Relaxed structures: HfZrSn

Films of HfZrSn were cut with (001), (010) or (100) faces. Each has the bulk's composition, and bare surfaces. Indices refer to the conventional cell of the ordered crystal (Pnma). The in-plane lattice was held at the bulk's, and all atoms relaxed.

The (001) surface of HfZrSn (Pnma), 13.6 Å film, relaxed in r2SCAN:
18
Lattice="5.9378 0 0 0 4.8451 0 0 0 25.5802" pbc="T T F"
Zr 2.179 3.634 6.704
Sn 3.948 1.211 6.866
Hf 0.874 1.211 8.003
Hf 5.081 3.634 8.347
Sn 1.886 3.634 9.577
Zr 3.614 1.211 9.965
Zr 0.627 1.211 11.071
Sn 4.862 3.634 11.483
Hf 2.059 3.634 12.528
Hf 3.878 1.211 13.052
Sn 1.076 1.211 14.097
Zr 5.311 3.634 14.509
Zr 2.324 3.634 15.615
Sn 4.052 1.211 16.003
Hf 0.856 1.211 17.234
Hf 5.064 3.634 17.577
Sn 1.99 3.634 18.714
Zr 3.758 1.211 18.876

The (001) surface of HfZrSn (Pnma), 13.6 Å film, relaxed in PBEsol:
18
Lattice="5.8756 0 0 0 4.8066 0 0 0 25.5802" pbc="T T F"
Zr 2.162 3.605 6.763
Sn 3.928 1.202 6.918
Hf 0.884 1.202 8.045
Hf 5.044 3.605 8.4
Sn 1.9 3.605 9.612
Zr 3.602 1.202 9.984
Zr 0.644 1.202 11.078
Sn 4.829 3.605 11.495
Hf 2.04 3.605 12.537
Hf 3.836 1.202 13.043
Sn 1.046 1.202 14.086
Zr 5.232 3.605 14.502
Zr 2.274 3.605 15.596
Sn 3.976 1.202 15.968
Hf 0.832 1.202 17.18
Hf 4.992 3.605 17.535
Sn 1.947 3.605 18.663
Zr 3.714 1.202 18.818

The (010) surface of HfZrSn (Pnma), 9.6 Å film, relaxed in r2SCAN:
24
Lattice="9.1366 0 0 0 5.9378 0 0 0 20.2137" pbc="T T F"
Sn 1.224 1.997 6.423
Sn 3.344 4.966 6.423
Hf 4.286 2.055 6.482
Hf 0.282 5.024 6.482
Zr 7.367 2.211 6.586
Zr 6.338 5.18 6.586
Zr 2.765 0.69 8.864
Hf 8.802 0.875 8.877
Sn 5.778 0.996 8.934
Zr 1.803 3.659 8.864
Hf 4.903 3.844 8.877
Sn 7.927 3.965 8.934
Sn 1.21 1.973 11.28
Hf 4.234 2.094 11.337
Zr 7.333 2.278 11.35
Sn 3.359 4.942 11.28
Hf 0.334 5.063 11.337
Zr 6.372 5.247 11.35
Zr 2.798 0.758 13.628
Zr 1.77 3.727 13.628
Hf 8.854 0.914 13.732
Hf 4.85 3.883 13.732
Sn 5.792 0.972 13.791
Sn 7.912 3.941 13.791

The (010) surface of HfZrSn (Pnma), 9.6 Å film, relaxed in PBEsol:
24
Lattice="9.0502 0 0 0 5.8756 0 0 0 20.2137" pbc="T T F"
Sn 1.212 1.984 6.441
Sn 3.313 4.922 6.441
Hf 4.254 2.034 6.522
Hf 0.271 4.972 6.522
Zr 7.291 2.171 6.618
Zr 6.285 5.109 6.618
Zr 2.741 0.699 8.867
Hf 8.721 0.866 8.881
Sn 5.725 0.973 8.949
Zr 1.784 3.637 8.867
Hf 4.854 3.804 8.881
Sn 7.85 3.911 8.949
Sn 1.2 1.965 11.264
Hf 4.196 2.071 11.333
Zr 7.266 2.239 11.347
Sn 3.325 4.903 11.264
Hf 0.329 5.009 11.333
Zr 6.309 5.177 11.347
Zr 2.766 0.766 13.595
Zr 1.76 3.704 13.595
Hf 8.779 0.904 13.692
Hf 4.796 3.842 13.692
Sn 5.737 0.954 13.772
Sn 7.838 3.892 13.772

The (100) surface of HfZrSn (Pnma), 11.7 Å film, relaxed in r2SCAN:
24
Lattice="4.8451 0 0 0 9.1366 0 0 0 23.4111" pbc="T T F"
Zr 1.211 2.881 6.538
Sn 1.211 5.854 6.641
Hf 1.211 8.791 7.061
Sn 3.634 1.232 7.249
Hf 3.634 4.206 7.813
Zr 3.634 7.238 8.232
Zr 1.211 1.831 9.321
Hf 1.211 4.892 9.549
Sn 1.211 7.904 9.889
Sn 3.634 3.31 10.636
Hf 3.634 0.308 10.73
Zr 3.634 6.313 11.124
Zr 1.211 2.824 12.287
Hf 1.211 8.828 12.681
Sn 1.211 5.827 12.775
Sn 3.634 1.232 13.522
Hf 3.634 4.245 13.862
Zr 3.634 7.305 14.091
Zr 1.211 1.899 15.179
Hf 1.211 4.93 15.598
Sn 1.211 7.905 16.162
Hf 3.634 0.345 16.35
Sn 3.634 3.282 16.77
Zr 3.634 6.256 16.873

The (100) surface of HfZrSn (Pnma), 11.7 Å film, relaxed in PBEsol:
24
Lattice="4.8066 0 0 0 9.0502 0 0 0 23.4111" pbc="T T F"
Zr 1.202 2.889 6.671
Sn 1.202 5.835 6.694
Hf 1.202 8.742 7.108
Sn 3.605 1.25 7.392
Hf 3.605 4.219 7.853
Zr 3.605 7.207 8.24
Zr 1.202 1.785 9.391
Hf 1.202 4.822 9.569
Sn 1.202 7.801 9.899
Sn 3.605 3.271 10.658
Hf 3.605 0.297 10.751
Zr 3.605 6.243 11.106
Zr 1.202 2.807 12.305
Hf 1.202 8.753 12.66
Sn 1.202 5.779 12.753
Sn 3.605 1.249 13.512
Hf 3.605 4.228 13.842
Zr 3.605 7.265 14.02
Zr 1.202 1.843 15.171
Hf 1.202 4.832 15.558
Sn 1.202 7.8 16.019
Hf 3.605 0.308 16.303
Sn 3.605 3.216 16.717
Zr 3.605 6.161 16.741
